Cs2H2FI3 (Fmm2)

Cs2H2FI3 was modelled from Cs2H2FCl3 (Fmm2) by replacing Cl by I.

How was it computed?
We optimised the atoms and lattice with plane-wave HSE06 in our DFT code, keeping the symmetry. We then ran G0W0@r2SCAN (VASP) on the result. For comparison we relaxed it with r2SCAN (our DFT code).

Computing times, on virtual CPUs of a shared AMD EPYC server
Method | k-points | One run
HSE06 (our DFT code) | 5×5×5 | 70 s on 6 CPUs
r2SCAN (our DFT code) | 5×5×5 | 98 s on 1 CPU
rSCAN (VASP) | 5×5×5 | not given
ωB97X (VASP) | 3×3×3 | not given
G0W0@r2SCAN (VASP) | 3×3×3 | not given
evGW0@r2SCAN (VASP) | 2×2×2 | not given
G0W0+BSE (VASP) | 5×5×5 | not given
One run is the wall time to compute the 8-atom cell from scratch, at fixed geometry with those k-points, plus any analysis of its bands, orbitals and charges, which differs between methods. Semilocal runs correct the energies, forces and stresses of ωB97X (VASP) for a coarse k-mesh, and a single run's time leaves them out. The time of a method with +BSE in its name includes its semilocal bands and screening, but not the run whose gap it borrows.

A machine-learned potential finds that this structure, once disturbed, distorts and gains at least 12 meV per atom. The G0W0@r2SCAN gap is rough, as its basis and k-mesh aren't fully converged. Spin-orbit coupling is left out of the properties listed below, though the crystal holds I. The formation energy's elemental references include the I2 molecule.

Where are the atoms?
Orthorhombic, Fmm2 (No. 42), with a = 9.761 Å, b = 11.546 Å, c = 11.657 Å
H 4a (0, 0, 0.1876), 4a (0, 0, 0.7416)
F 4a (0, 0, 0.1058)
I 4a (0, 0, 0.3910), 8c (0, 0.3353, 0.2466)
Cs 8b (1/4, 1/4, 0.4945)

What does the calculation predict?
Band gap (eV): HSE06 gives 4.38, G0W0@r2SCAN gives 5.79, r2SCAN gives 4.05
Formation energy (eV/atom): HSE06 gives −1.295, r2SCAN gives −1.370
Volume per atom (Å³): HSE06 gives 41.06, r2SCAN gives 39.99
Harmonic-mean electron mass (m_e): r2SCAN gives 0.396

In HSE06 the gap is direct. The self-consistent evGW0@r2SCAN in the program VASP gives a band gap of 6.11 eV. LDA in the program GPAW disagrees on the volume per atom, giving 34.79 Å³. ωB97X typically makes a semiconductor's gap 4.2 eV too wide. The hybrid ωB97X in the program VASP disagrees on the band gap, giving 8.15 eV. Excitons were added by the Bethe-Salpeter equation (G0W0+BSE, in VASP), on PBEsol bands moved rigidly to the gap of G0W0@r2SCAN. In tests, such excitons' binding energies lay up to 35% above those of published calculations. The ions are held still. In a polar crystal their screening weakens the real binding, at times severalfold if it is well under 1 eV. The equation's k-mesh and limited bands can put its refractive index 5% off, or 10% near the absorption edge. Too narrow a borrowed gap puts the excitons too low by as much, and an index too high. In G0W0+BSE, the lowest direct exciton's binding energy is 0.70 eV, the lowest bright exciton's energy is 5.10 eV and the mean refractive index at 589 nm is 1.75. The binding energy counts from the smallest direct gap, and that exciton is bright.

What is known of its stability?
At 0 K, HSE06 finds it unstable, with imaginary vibration at the zone centre (down to 35i cm⁻¹).